Relaxed structures: HfIrSn

In HfIrSn, every Sn atom was replaced by Al, Ga or Sb. Each began in the structure of HfIrSn, and the atoms and the lattice relaxed within its symmetry.

HfIrSn (F-43m), relaxed in vdW-DF2 (VASP):
{"group": "F-43m", "cell": {"a": 6.517}, "sites": [["Hf", "4a", 0, 0, 0], ["Ir", "4c", 0.25, 0.25, 0.25], ["Sn", "4b", 0, 0, 0.5]]}

HfIrSn (F-43m), relaxed in LDA (Quantum ESPRESSO):
{"group": "F-43m", "cell": {"a": 6.248}, "sites": [["Hf", "4a", 0, 0, 0], ["Ir", "4c", 0.25, 0.25, 0.25], ["Sn", "4b", 0, 0, 0.5]]}

HfIrSn (F-43m), relaxed in LAK (VASP):
{"group": "F-43m", "cell": {"a": 6.387}, "sites": [["Hf", "4a", 0, 0, 0], ["Ir", "4c", 0.25, 0.25, 0.25], ["Sn", "4b", 0, 0, 0.5]]}

HfIrAl (F-43m), relaxed in PBEsol (VASP):
{"group": "F-43m", "cell": {"a": 6.118}, "sites": [["Al", "4b", 0, 0, 0.5], ["Hf", "4a", 0, 0, 0], ["Ir", "4c", 0.25, 0.25, 0.25]]}

HfIrAl (F-43m), relaxed in vdW-DF2 (VASP):
{"group": "F-43m", "cell": {"a": 6.301}, "sites": [["Al", "4b", 0, 0, 0.5], ["Hf", "4a", 0, 0, 0], ["Ir", "4c", 0.25, 0.25, 0.25]]}

HfIrAl (F-43m), relaxed in LDA (Quantum ESPRESSO):
{"group": "F-43m", "cell": {"a": 6.077}, "sites": [["Al", "4b", 0, 0, 0.5], ["Hf", "4a", 0, 0, 0], ["Ir", "4c", 0.25, 0.25, 0.25]]}

HfIrAl (F-43m), relaxed in LAK (VASP):
{"group": "F-43m", "cell": {"a": 6.186}, "sites": [["Al", "4b", 0, 0, 0.5], ["Hf", "4a", 0, 0, 0], ["Ir", "4c", 0.25, 0.25, 0.25]]}

HfIrGa (F-43m), relaxed in PBEsol (VASP) (doubtful: two programs disagree under PBEsol):
{"group": "F-43m", "cell": {"a": 6.107}, "sites": [["Ga", "4b", 0, 0, 0.5], ["Hf", "4a", 0, 0, 0], ["Ir", "4c", 0.25, 0.25, 0.25]]}

HfIrGa (F-43m), relaxed in vdW-DF2 (VASP):
{"group": "F-43m", "cell": {"a": 6.329}, "sites": [["Ga", "4b", 0, 0, 0.5], ["Hf", "4a", 0, 0, 0], ["Ir", "4c", 0.25, 0.25, 0.25]]}

HfIrGa (F-43m), relaxed in LDA (Quantum ESPRESSO):
{"group": "F-43m", "cell": {"a": 6.061}, "sites": [["Ga", "4b", 0, 0, 0.5], ["Hf", "4a", 0, 0, 0], ["Ir", "4c", 0.25, 0.25, 0.25]]}

HfIrGa (F-43m), relaxed in LAK (VASP):
{"group": "F-43m", "cell": {"a": 6.196}, "sites": [["Ga", "4b", 0, 0, 0.5], ["Hf", "4a", 0, 0, 0], ["Ir", "4c", 0.25, 0.25, 0.25]]}

HfIrSb (F-43m), relaxed in vdW-DF2 (VASP):
{"group": "F-43m", "cell": {"a": 6.493}, "sites": [["Hf", "4a", 0, 0, 0], ["Ir", "4c", 0.25, 0.25, 0.25], ["Sb", "4b", 0, 0, 0.5]]}

HfIrSb (F-43m), relaxed in LDA (Quantum ESPRESSO):
{"group": "F-43m", "cell": {"a": 6.226}, "sites": [["Hf", "4a", 0, 0, 0], ["Ir", "4c", 0.25, 0.25, 0.25], ["Sb", "4b", 0, 0, 0.5]]}

HfIrSb (F-43m), relaxed in LAK (VASP):
{"group": "F-43m", "cell": {"a": 6.343}, "sites": [["Hf", "4a", 0, 0, 0], ["Ir", "4c", 0.25, 0.25, 0.25], ["Sb", "4b", 0, 0, 0.5]]}

HfIrGa (F-43m), held on the lattice of HfIrSn, relaxed in r2SCAN (VASP):
{"group": "F-43m", "cell": {"a": 6.326}, "sites": [["Ga", "4b", 0, 0, 0.5], ["Hf", "4a", 0, 0, 0], ["Ir", "4c", 0.25, 0.25, 0.25]]}

HfIrGa (F-43m), held on the lattice of HfIrSn, relaxed in PBEsol (VASP):
{"group": "F-43m", "cell": {"a": 6.292}, "sites": [["Ga", "4b", 0, 0, 0.5], ["Hf", "4a", 0, 0, 0], ["Ir", "4c", 0.25, 0.25, 0.25]]}

HfIrGa (F-43m), held on the lattice of HfIrSn, relaxed in vdW-DF2 (VASP):
{"group": "F-43m", "cell": {"a": 6.517}, "sites": [["Ga", "4b", 0, 0, 0.5], ["Hf", "4a", 0, 0, 0], ["Ir", "4c", 0.25, 0.25, 0.25]]}

HfIrGa (F-43m), held on the lattice of HfIrSn, relaxed in LDA (Quantum ESPRESSO):
{"group": "F-43m", "cell": {"a": 6.248}, "sites": [["Ga", "4b", 0, 0, 0.5], ["Hf", "4a", 0, 0, 0], ["Ir", "4c", 0.25, 0.25, 0.25]]}

HfIrGa (F-43m), held on the lattice of HfIrSn, relaxed in LAK (VASP):
{"group": "F-43m", "cell": {"a": 6.387}, "sites": [["Ga", "4b", 0, 0, 0.5], ["Hf", "4a", 0, 0, 0], ["Ir", "4c", 0.25, 0.25, 0.25]]}
